Relaxed structures: Pd2B

Films of Pd2B with (010) faces were cut to different thicknesses. Each has the bulk's composition, and bare surfaces. The in-plane lattice was held at the bulk's, and all atoms relaxed.

The (010) surface of Pd2B (Pnnm), 5.1 Å film, relaxed in r2SCAN:
6
Lattice="3.1481 0 0 0 4.6988 0 0 0 17.1272" pbc="T T F"
Pd 0 3.527 6.671
B 1.574 2.347 7.275
Pd 0 1.174 8.022
Pd 1.574 3.524 9.105
B 0 4.696 9.852
Pd 1.574 1.178 10.456

The (010) surface of Pd2B (Pnnm), 5.1 Å film, relaxed in PBEsol:
6
Lattice="3.1168 0 0 0 4.6926 0 0 0 17.1272" pbc="T T F"
Pd 0 3.533 6.698
B 1.558 2.338 7.28
Pd 0 1.168 8.029
Pd 1.558 3.515 9.098
B 0 4.684 9.848
Pd 1.558 1.186 10.429

The (010) surface of Pd2B (Pnnm), 7.6 Å film, relaxed in r2SCAN:
9
Lattice="3.1481 0 0 0 4.6988 0 0 0 19.672" pbc="T T F"
Pd 0 3.523 6.67
B 1.574 2.338 7.258
Pd 0 1.188 8.045
Pd 1.574 3.538 9.063
B 0 0 9.836
Pd 1.574 1.161 10.609
Pd 0 3.511 11.627
B 1.574 2.361 12.414
Pd 0 1.176 13.002

The (010) surface of Pd2B (Pnnm), 7.6 Å film, relaxed in PBEsol:
9
Lattice="3.1168 0 0 0 4.6926 0 0 0 19.672" pbc="T T F"
Pd 0 3.539 6.713
B 1.558 2.339 7.274
Pd 0 1.191 8.066
Pd 1.558 3.525 9.077
B 0 0 9.836
Pd 1.558 1.167 10.595
Pd 0 3.501 11.606
B 1.558 2.354 12.398
Pd 0 1.153 12.959

The (010) surface of Pd2B (Pnnm), 10.2 Å film, relaxed in r2SCAN:
12
Lattice="3.1481 0 0 0 4.6988 0 0 0 22.2169" pbc="T T F"
Pd 0 3.516 6.655
B 1.574 2.334 7.244
Pd 0 1.187 8.031
Pd 1.574 3.553 9.04
B 0 0.007 9.828
Pd 1.574 1.15 10.63
Pd 0 3.499 11.587
B 1.574 2.356 12.389
Pd 0 1.204 13.177
Pd 1.574 3.537 14.186
B 0 4.684 14.973
Pd 1.574 1.166 15.562

The (010) surface of Pd2B (Pnnm), 10.2 Å film, relaxed in PBEsol:
12
Lattice="3.1168 0 0 0 4.6926 0 0 0 22.2169" pbc="T T F"
Pd 0 3.528 6.717
B 1.558 2.33 7.275
Pd 0 1.185 8.069
Pd 1.558 3.531 9.073
B 0 0.002 9.841
Pd 1.558 1.155 10.629
Pd 0 3.501 11.587
B 1.558 2.348 12.376
Pd 0 1.185 13.144
Pd 1.558 3.532 14.148
B 0 4.677 14.942
Pd 1.558 1.182 15.5

The (010) surface of Pd2B (Pnnm), 12.7 Å film, relaxed in r2SCAN:
15
Lattice="3.1481 0 0 0 4.6988 0 0 0 24.7618" pbc="T T F"
Pd 0 3.52 6.648
B 1.574 2.337 7.235
Pd 0 1.189 8.021
Pd 1.574 3.553 9.031
B 0 0.008 9.82
Pd 1.574 1.155 10.612
Pd 0 3.493 11.572
B 1.574 2.349 12.381
Pd 0 1.206 13.19
Pd 1.574 3.544 14.15
B 0 4.69 14.942
Pd 1.574 1.146 15.731
Pd 0 3.509 16.741
B 1.574 2.362 17.527
Pd 0 1.178 18.114

The (010) surface of Pd2B (Pnnm), 12.7 Å film, relaxed in PBEsol:
15
Lattice="3.1168 0 0 0 4.6926 0 0 0 24.7618" pbc="T T F"
Pd 0 3.536 6.722
B 1.558 2.338 7.282
Pd 0 1.192 8.074
Pd 1.558 3.535 9.078
B 0 0.006 9.846
Pd 1.558 1.164 10.627
Pd 0 3.502 11.589
B 1.558 2.346 12.381
Pd 0 1.191 13.173
Pd 1.558 3.529 14.135
B 0 4.687 14.916
Pd 1.558 1.158 15.683
Pd 0 3.501 16.688
B 1.558 2.355 17.48
Pd 0 1.156 18.04
